Relaxed structures: CaVF4

In CaVF4, one F atom in 16 (next to 1 Ca and 2 V) was replaced by O, Cl or Br. All runs used one cell of 24 atoms, in which the atoms and the lattice relaxed.

CaVF4 (I41md), spin-polarized, relaxed in HSE06:
{"group": "I4_1md", "cell": {"a": 7.088, "c": 6.792}, "sites": [["Ca", "4a", 0, 0, 0.7503], ["F", "8b", 0, 0.3014, 0.2651], ["F", "8b", 0, 0.3108, 0.7346], ["V", "4a", 0, 0, 0.2523]]}

CaVF4 (I41md), spin-polarized, relaxed in PBEsol:
{"group": "I4_1md", "cell": {"a": 7.027, "c": 6.707}, "sites": [["Ca", "4a", 0, 0, 0.7514], ["F", "8b", 0, 0.2997, 0.2658], ["F", "8b", 0, 0.3109, 0.7336], ["V", "4a", 0, 0, 0.2521]]}

CaVF4 (I41md), spin-polarized, relaxed in r2SCAN:
{"group": "I4_1md", "cell": {"a": 7.047, "c": 6.775}, "sites": [["Ca", "4a", 0, 0, 0.7509], ["F", "8b", 0, 0.3008, 0.2652], ["F", "8b", 0, 0.3109, 0.7345], ["V", "4a", 0, 0, 0.2519]]}

CaVF4 (I41md), spin-polarized, relaxed in r2SCAN+rVV10:
{"group": "I4_1md", "cell": {"a": 7.013, "c": 6.764}, "sites": [["Ca", "4a", 0, 0, 0.7511], ["F", "8b", 0, 0.3007, 0.2651], ["F", "8b", 0, 0.311, 0.7346], ["V", "4a", 0, 0, 0.2517]]}

O substituting for F (next to 1 Ca and 2 V) in CaVF4 (I41md), 1 in 16, spin-polarized, relaxed in PBEsol:
24
Lattice="0.0301 -0.0301 6.6873 4.9141 -4.9141 0.0447 4.9516 4.9516 0" pbc="T T T"
Ca 0.053 -0.053 0.03
V 4.915 0.036 0.049
F 3.426 -1.457 0.175
F 6.409 1.526 0.175
F 5.843 -0.891 1.598
F 3.99 0.962 1.591
Ca 7.373 -2.422 1.71
F 3.935 -3.935 1.822
V 2.341 -2.341 1.759
O 1.014 -1.014 1.841
F 3.424 -1.554 3.267
V 0.12 -0.12 3.252
F 6.506 1.528 3.267
Ca 4.91 0.042 3.384
F 1.494 1.44 3.442
F 3.511 3.458 3.442
F 4.077 -4.077 4.875
F 1.004 -1.004 4.859
Ca 2.547 -2.547 5.073
V 7.395 -2.443 5.059
F 5.917 -0.965 5.133
F 3.953 0.999 5.166
F 6.448 -3.36 6.595
F 8.311 -1.497 6.595

O substituting for F (next to 1 Ca and 2 V) in CaVF4 (I41md), 1 in 16, spin-polarized, relaxed in r2SCAN:
24
Lattice="0.0252 -0.0252 6.7521 4.9257 -4.9257 0.0379 4.9622 4.9622 0" pbc="T T T"
Ca 0.065 -0.065 0.025
V 4.925 0.037 0.046
F 3.426 -1.47 0.171
F 6.432 1.536 0.171
F 5.851 -0.889 1.622
F 3.993 0.969 1.606
Ca 7.385 -2.423 1.716
F 3.938 -3.938 1.824
V 2.361 -2.361 1.772
O 1.017 -1.017 1.864
F 3.439 -1.568 3.3
V 0.114 -0.114 3.283
F 6.53 1.523 3.3
Ca 4.91 0.052 3.41
F 1.493 1.45 3.47
F 3.512 3.469 3.47
F 4.091 -4.091 4.914
F 1.006 -1.006 4.902
Ca 2.555 -2.555 5.115
V 7.401 -2.438 5.1
F 5.915 -0.952 5.175
F 3.958 1.005 5.212
F 6.449 -3.357 6.66
F 8.319 -1.487 6.66

O substituting for F (next to 1 Ca and 2 V) in CaVF4 (I41md), 1 in 16, spin-polarized, relaxed in r2SCAN+rVV10:
24
Lattice="0.0224 -0.0224 6.7421 4.9021 -4.9021 0.0339 4.9345 4.9345 0" pbc="T T T"
Ca 0.078 -0.078 0.025
V 4.896 0.039 0.043
F 3.412 -1.466 0.167
F 6.4 1.523 0.167
F 5.809 -0.875 1.627
F 3.962 0.972 1.595
Ca 7.335 -2.401 1.71
F 3.925 -3.925 1.814
V 2.363 -2.363 1.766
O 1.02 -1.02 1.86
F 3.433 -1.573 3.295
V 0.117 -0.117 3.278
F 6.507 1.501 3.295
Ca 4.864 0.071 3.405
F 1.489 1.44 3.465
F 3.495 3.446 3.465
F 4.08 -4.08 4.904
F 1.008 -1.008 4.893
Ca 2.551 -2.551 5.107
V 7.352 -2.417 5.088
F 5.873 -0.938 5.158
F 3.925 1.01 5.21
F 6.398 -3.323 6.647
F 8.258 -1.463 6.647

Cl substituting for F (next to 1 Ca and 2 V) in CaVF4 (I41md), 1 in 16, spin-polarized, relaxed in HSE06:
24
Lattice="0.0419 -0.0419 6.86 5.1689 -5.1689 0.063 4.9684 4.9684 0" pbc="T T T"
F 3.732 -1.786 0.139
V 5.159 -0.19 0.069
F 6.754 1.236 0.139
F 4.173 0.795 1.641
F 6.127 -1.159 1.66
Cl 1.054 -1.054 1.683
Ca 2.57 2.398 1.705
V 2.726 -2.726 1.795
F 4.164 -4.164 1.94
F 3.559 -1.693 3.397
F 6.662 1.409 3.397
Ca 5.158 -0.189 3.474
V 5.095 -5.095 3.569
F 6.66 -3.646 3.619
F 8.615 -1.692 3.619
F 4.038 -4.038 4.97
F 0.866 -0.866 5.095
Ca 2.447 -2.447 5.213
V 2.525 2.443 5.163
F 6.17 -1.202 5.289
F 4.136 0.832 5.312
Ca 4.898 -4.898 6.773
F 6.723 -3.636 6.8
F 8.604 -1.755 6.8

Cl substituting for F (next to 1 Ca and 2 V) in CaVF4 (I41md), 1 in 16, spin-polarized, relaxed in PBEsol:
24
Lattice="0.0644 -0.0644 6.7834 5.1012 -5.1012 0.0967 4.899 4.899 0" pbc="T T T"
V 5.12 -0.221 0.087
F 3.721 -1.802 0.167
F 6.701 1.178 0.167
F 6.078 -1.179 1.648
Cl 1.028 -1.028 1.638
F 4.155 0.744 1.636
Ca 2.575 2.324 1.681
V 2.664 -2.664 1.802
F 4.088 -4.088 1.979
F 3.476 -1.642 3.384
F 6.541 1.423 3.384
V 5.037 -5.037 3.548
Ca 5.131 -0.232 3.463
F 6.571 -3.605 3.608
F 8.504 -1.672 3.608
F 3.966 -3.966 4.9
F 0.838 -0.838 5.047
V 2.535 2.364 5.102
Ca 2.392 -2.392 5.2
F 6.142 -1.243 5.253
F 4.117 0.782 5.287
Ca 4.788 -4.788 6.725
F 6.674 -3.639 6.75
F 8.538 -1.775 6.75

Cl substituting for F (next to 1 Ca and 2 V) in CaVF4 (I41md), 1 in 16, spin-polarized, relaxed in r2SCAN:
24
Lattice="0.0734 -0.0734 6.8535 5.118 -5.118 0.111 4.9094 4.9094 0" pbc="T T T"
V 5.15 -0.241 0.1
F 3.755 -1.849 0.179
F 6.759 1.154 0.179
Cl 1.027 -1.027 1.604
F 6.106 -1.196 1.694
F 4.178 0.732 1.664
Ca 2.59 2.32 1.687
V 2.683 -2.683 1.842
F 4.108 -4.108 2.021
F 3.471 -1.632 3.441
F 6.542 1.439 3.441
Ca 5.154 -0.245 3.509
V 5.058 -5.058 3.595
F 6.615 -3.632 3.65
F 8.542 -1.706 3.65
F 3.974 -3.974 4.943
F 0.833 -0.833 5.113
V 2.551 2.358 5.149
Ca 2.395 -2.395 5.272
F 6.166 -1.256 5.305
F 4.146 0.764 5.36
Ca 4.772 -4.772 6.799
F 6.683 -3.644 6.829
F 8.553 -1.773 6.829

Cl substituting for F (next to 1 Ca and 2 V) in CaVF4 (I41md), 1 in 16, spin-polarized, relaxed in r2SCAN+rVV10:
24
Lattice="0.0973 -0.0973 6.8478 5.0782 -5.0782 0.1473 4.8602 4.8602 0" pbc="T T T"
V 5.136 -0.276 0.126
F 3.759 -1.889 0.209
F 6.749 1.101 0.209
Cl 1.011 -1.011 1.549
F 6.082 -1.222 1.72
F 4.174 0.686 1.687
Ca 2.597 2.263 1.67
V 2.653 -2.653 1.88
F 4.07 -4.07 2.072
F 3.405 -1.584 3.477
Ca 5.146 -0.286 3.535
F 6.445 1.455 3.477
V 5.03 -5.03 3.614
F 6.581 -3.621 3.669
F 8.481 -1.72 3.669
F 3.931 -3.931 4.932
F 0.813 -0.813 5.118
V 2.567 2.293 5.137
Ca 2.36 -2.36 5.316
F 6.153 -1.293 5.318
F 4.15 0.711 5.396
Ca 4.692 -4.692 6.816
F 6.649 -3.65 6.85
F 8.511 -1.789 6.85

Br substituting for F (next to 1 Ca and 2 V) in CaVF4 (I41md), 1 in 16, spin-polarized, relaxed in HSE06:
24
Lattice="0.0691 -0.0691 6.8805 5.2316 -5.2316 0.1039 4.9514 4.9514 0" pbc="T T T"
V 5.217 -0.265 0.104
F 3.825 -1.902 0.168
F 6.854 1.126 0.168
Br 1.085 -1.085 1.604
F 6.184 -1.233 1.707
F 4.211 0.74 1.663
Ca 2.585 2.366 1.694
V 2.815 -2.815 1.848
F 4.237 -4.237 2.006
F 3.594 -1.742 3.453
Ca 5.203 -0.251 3.514
F 6.693 1.357 3.453
V 5.153 -5.153 3.636
F 6.726 -3.715 3.67
F 8.666 -1.775 3.67
F 4.061 -4.061 4.973
F 0.858 -0.858 5.122
V 7.75 -2.799 5.276
Ca 2.456 -2.456 5.277
F 6.235 -1.283 5.323
F 4.203 0.749 5.376
Ca 4.886 -4.886 6.789
F 6.772 -3.696 6.846
F 8.647 -1.821 6.846

Br substituting for F (next to 1 Ca and 2 V) in CaVF4 (I41md), 1 in 16, spin-polarized, relaxed in PBEsol:
24
Lattice="0.0966 -0.0966 6.8045 5.1593 -5.1593 0.1457 4.8761 4.8761 0" pbc="T T T"
V 5.173 -0.297 0.128
F 3.814 -1.924 0.201
F 6.8 1.063 0.201
Br 1.061 -1.061 1.556
F 6.129 -1.253 1.7
F 4.189 0.687 1.662
Ca 2.588 2.288 1.668
V 2.755 -2.755 1.861
F 4.165 -4.165 2.049
F 3.507 -1.691 3.447
F 6.567 1.369 3.447
Ca 5.171 -0.295 3.508
V 5.092 -5.092 3.625
F 6.633 -3.672 3.664
F 8.548 -1.757 3.664
F 3.985 -3.985 4.909
F 0.836 -0.836 5.073
V 2.532 2.344 5.111
Ca 2.401 -2.401 5.274
F 6.204 -1.328 5.292
F 4.178 0.698 5.361
Ca 4.777 -4.777 6.744
F 6.718 -3.7 6.804
F 8.576 -1.842 6.804

Br substituting for F (next to 1 Ca and 2 V) in CaVF4 (I41md), 1 in 16, spin-polarized, relaxed in r2SCAN:
24
Lattice="0.1131 -0.1131 6.8708 5.174 -5.174 0.1717 4.889 4.889 0" pbc="T T T"
F 3.851 -1.973 0.226
V 5.206 -0.317 0.152
F 6.862 1.038 0.226
Br 1.066 -1.066 1.505
F 4.214 0.675 1.7
Ca 2.604 2.285 1.667
F 6.158 -1.269 1.758
V 2.773 -2.773 1.917
F 4.184 -4.184 2.097
F 3.501 -1.678 3.516
F 6.567 1.388 3.516
Ca 5.194 -0.305 3.565
V 5.12 -5.12 3.673
F 6.684 -3.705 3.71
F 8.594 -1.795 3.71
F 3.999 -3.999 4.955
F 0.836 -0.836 5.125
V 2.557 2.332 5.15
F 6.231 -1.342 5.346
Ca 2.41 -2.41 5.358
F 4.21 0.679 5.445
Ca 4.765 -4.765 6.824
F 6.728 -3.703 6.886
F 8.592 -1.839 6.886

Br substituting for F (next to 1 Ca and 2 V) in CaVF4 (I41md), 1 in 16, spin-polarized, relaxed in r2SCAN+rVV10:
24
Lattice="0.1334 -0.1334 6.8575 5.1389 -5.1389 0.2032 4.8481 4.8481 0" pbc="T T T"
V 5.187 -0.339 0.175
F 3.846 -1.992 0.253
F 6.84 1.002 0.253
Br 1.058 -1.058 1.461
Ca 2.607 2.242 1.65
F 4.205 0.643 1.722
F 6.134 -1.286 1.779
V 2.75 -2.75 1.948
F 4.156 -4.156 2.129
F 3.451 -1.643 3.544
F 6.491 1.397 3.544
Ca 5.182 -0.334 3.585
V 5.095 -5.095 3.684
F 6.652 -3.694 3.721
F 8.542 -1.804 3.721
F 3.967 -3.967 4.946
F 0.827 -0.827 5.115
V 2.571 2.278 5.132
Ca 2.385 -2.385 5.391
F 6.217 -1.369 5.352
F 4.204 0.644 5.47
Ca 4.713 -4.713 6.829
F 6.7 -3.706 6.896
F 8.555 -1.851 6.896
